Crystal record: Y3Co7B2 (P63/mmc)

The starting structure is that of Dy3Ni7B2 (P63/mmc), with Ni replaced by Co, and Dy replaced by Y.

Method
VASP relaxed the atoms and the lattice in PBE, with PBE PAW potentials (B, Co, Y_sv), a 520 eV cutoff, Gaussian smearing of 0.1 eV and 6×6×2 k-points along the computed cell's own vectors. The spins are collinear and spin–orbit coupling is left out, so no moment has an orbital part. An atom's moment is the part within a sphere round it, so the atoms' moments needn't add up to the cell's. In a test, such moments on V to Ni lay typically 0.2 to 0.4 μB from measured ordered moments. In a test, a search of spin orders like the one below ended with antiparallel spins for three in four known antiferromagnets, and with parallel ones for seven in eight ferromagnets.

Computing times, on virtual CPUs of a shared server
Method | k-points | Work | Runs | Total CPU time
PBE (VASP) | 6×6×2 | 1 cell of 24 atoms, relaxed | 4 | 5 h
A total includes any relaxation, mostly from another method's geometry, and further runs for band edges, spin states, other properties or references, whose cells and meshes can differ.

The PBE formation energy is against the pure elements, each relaxed by the same method, and has no fitted corrections. In a test on known compounds, such values lay typically 0.05 eV per atom from measured enthalpies, and over 0.18 in one case of ten. It doesn't show whether the crystal is stable against other compounds.

Results
Property | Method and value
Net spin moment of the 24-atom cell | PBE gives 6.74 μB
Formation energy | PBE gives −0.335 eV/atom
Volume | PBE gives 13.08 Å³ per atom

In PBE the state given has parallel spins, and no gap or one of under 0.1 eV. Its spins started with sizes of 2.5 μB on Co. The crystal was first relaxed from a start with parallel spins, and two other patterns of signs were then tried at that geometry. The first state is the one given. The nearest other had antiparallel spins that cancel, and lay 2 meV per atom of Co above it. So small a difference leaves the true order open. The relaxation kept the symmetry of the atoms and their starting spins. Any distortions of under 0.02 Å were then averaged out.

Structure
The crystal is hexagonal, P63/mmc (No. 194), with a = 5.062 Å, c = 14.143 Å. These and the sites are of the conventional cell, and the computed one has 24 atoms.

Element | Site | Position | Spin moment in PBE (μB)
B | 2d | 2/3, 1/3, 1/4 | −0.01
B | 2b | 0, 0, 1/4 | −0.03
Co | 12k | 0.3301, 0.1650, 0.1473 | 0.44
Co | 2a | 0, 0, 0 | 1.28
Y | 4f | 1/3, 2/3, 0.0348 | −0.14
Y | 2c | 1/3, 2/3, 1/4 | −0.10